Relaxed structures: WMoRuPt

In WMoRuPt, a fraction x of the W atoms was replaced by Ta. Every composition used one cell of 16 atoms with 4 of these sites, and the atoms and the lattice relaxed.

WMoRuPt (Pmmm), relaxed in PBEsol:
{"group": "Pmmm", "cell": {"a": 3.87, "b": 3.879, "c": 3.904}, "sites": [["Mo", "1f", 0.5, 0.5, 0], ["Pt", "1g", 0, 0.5, 0.5], ["Ru", "1d", 0.5, 0, 0.5], ["W", "1a", 0, 0, 0]]}

WMoRuPt (Pmmm), relaxed in HSE06:
{"group": "Pmmm", "cell": {"a": 3.875, "b": 3.882, "c": 3.9}, "sites": [["Mo", "1f", 0.5, 0.5, 0], ["Pt", "1g", 0, 0.5, 0.5], ["Ru", "1d", 0.5, 0, 0.5], ["W", "1a", 0, 0, 0]]}

WMoRuPt (Pmmm), relaxed in HISS:
{"group": "Pmmm", "cell": {"a": 3.867, "b": 3.872, "c": 3.885}, "sites": [["Mo", "1f", 0.5, 0.5, 0], ["Pt", "1g", 0, 0.5, 0.5], ["Ru", "1d", 0.5, 0, 0.5], ["W", "1a", 0, 0, 0]]}

TaW3Mo4Ru4Pt4 (Immm), relaxed in PBEsol:
{"group": "Immm", "cell": {"a": 7.785, "b": 7.786, "c": 7.797}, "sites": [["Mo", "8n", 0.2466, 0.2456, 0.5], ["Pt", "8l", 0, 0.2508, 0.25], ["Ru", "8m", 0.2479, 0.5, 0.2482], ["Ta", "2a", 0, 0, 0], ["W", "2b", 0, 0.5, 0.5], ["W", "2c", 0, 0, 0.5], ["W", "2d", 0, 0.5, 0]]}

TaW3Mo4Ru4Pt4 (Immm), relaxed in HSE06:
{"group": "Immm", "cell": {"a": 7.79, "b": 7.794, "c": 7.798}, "sites": [["Mo", "8l", 0, 0.2558, 0.2539], ["Pt", "8n", 0.2495, 0.2508, 0], ["Ru", "8m", 0.2483, 0.5, 0.2476], ["Ta", "2a", 0, 0, 0], ["W", "2b", 0, 0.5, 0.5], ["W", "2c", 0, 0, 0.5], ["W", "2d", 0, 0.5, 0]]}

TaW3Mo4Ru4Pt4 (Immm), relaxed in HISS:
{"group": "Immm", "cell": {"a": 7.763, "b": 7.771, "c": 7.783}, "sites": [["Mo", "8l", 0, 0.2563, 0.2541], ["Pt", "8n", 0.2493, 0.2508, 0], ["Ru", "8m", 0.2489, 0.5, 0.2476], ["Ta", "2a", 0, 0, 0], ["W", "2b", 0, 0.5, 0.5], ["W", "2c", 0, 0, 0.5], ["W", "2d", 0, 0.5, 0]]}

TaWMo2Ru2Pt2 (Cmmm), relaxed in r2SCAN:
{"group": "Cmmm", "cell": {"a": 7.842, "b": 7.881, "c": 3.908}, "sites": [["Mo", "4e", 0.25, 0.25, 0], ["Pt", "4h", 0.2488, 0.5, 0.5], ["Ru", "4j", 0, 0.2545, 0.5], ["Ta", "2a", 0, 0, 0], ["W", "2b", 0, 0.5, 0]]}

TaWMo2Ru2Pt2 (Cmmm), relaxed in PBEsol:
{"group": "Cmmm", "cell": {"a": 7.805, "b": 7.833, "c": 3.892}, "sites": [["Mo", "4e", 0.25, 0.25, 0], ["Pt", "4h", 0.2486, 0.5, 0.5], ["Ru", "4j", 0, 0.2541, 0.5], ["Ta", "2a", 0, 0, 0], ["W", "2b", 0, 0.5, 0]]}

TaWMo2Ru2Pt2 (Cmmm), relaxed in HSE06:
{"group": "Cmmm", "cell": {"a": 7.816, "b": 7.85, "c": 3.889}, "sites": [["Mo", "4e", 0.25, 0.25, 0], ["Pt", "4h", 0.2486, 0.5, 0.5], ["Ru", "4j", 0, 0.2546, 0.5], ["Ta", "2a", 0, 0, 0], ["W", "2b", 0, 0.5, 0]]}

TaWMo2Ru2Pt2 (Cmmm), relaxed in HISS:
{"group": "Cmmm", "cell": {"a": 7.803, "b": 7.828, "c": 3.875}, "sites": [["Mo", "4e", 0.25, 0.25, 0], ["Pt", "4h", 0.2487, 0.5, 0.5], ["Ru", "4j", 0, 0.2546, 0.5], ["Ta", "2a", 0, 0, 0], ["W", "2b", 0, 0.5, 0]]}

Ta3WMo4Ru4Pt4 (Immm), relaxed in PBEsol:
{"group": "Immm", "cell": {"a": 7.787, "b": 7.828, "c": 7.867}, "sites": [["Mo", "8l", 0, 0.2541, 0.2462], ["Pt", "8n", 0.2499, 0.2493, 0.5], ["Ru", "8m", 0.2488, 0.5, 0.2479], ["Ta", "2a", 0, 0, 0], ["Ta", "2b", 0, 0.5, 0.5], ["Ta", "2c", 0, 0, 0.5], ["W", "2d", 0, 0.5, 0]]}

Ta3WMo4Ru4Pt4 (Immm), relaxed in HSE06:
{"group": "Immm", "cell": {"a": 7.78, "b": 7.855, "c": 7.879}, "sites": [["Mo", "8l", 0, 0.2571, 0.2454], ["Pt", "8n", 0.2493, 0.2494, 0.5], ["Ru", "8m", 0.2497, 0.5, 0.2477], ["Ta", "2a", 0, 0, 0], ["Ta", "2b", 0, 0.5, 0.5], ["Ta", "2c", 0, 0, 0.5], ["W", "2d", 0, 0.5, 0]]}

Ta3WMo4Ru4Pt4 (Immm), relaxed in HISS:
{"group": "Immm", "cell": {"a": 7.74, "b": 7.855, "c": 7.864}, "sites": [["Mo", "8l", 0, 0.2596, 0.245], ["Pt", "8n", 0.249, 0.2493, 0.5], ["Ru", "8m", 0.2483, 0, 0.2522], ["Ta", "2a", 0, 0, 0], ["Ta", "2b", 0, 0.5, 0.5], ["Ta", "2c", 0, 0, 0.5], ["W", "2d", 0, 0.5, 0]]}

TaMoRuPt (Pmmm), relaxed in HSE06:
{"group": "Pmmm", "cell": {"a": 3.889, "b": 3.937, "c": 3.961}, "sites": [["Mo", "1g", 0, 0.5, 0.5], ["Pt", "1f", 0.5, 0.5, 0], ["Ru", "1d", 0.5, 0, 0.5], ["Ta", "1a", 0, 0, 0]]}

TaMoRuPt (Pmmm), relaxed in HISS:
{"group": "Pmmm", "cell": {"a": 3.866, "b": 3.943, "c": 3.953}, "sites": [["Mo", "1g", 0, 0.5, 0.5], ["Pt", "1f", 0.5, 0.5, 0], ["Ru", "1d", 0.5, 0, 0.5], ["Ta", "1a", 0, 0, 0]]}
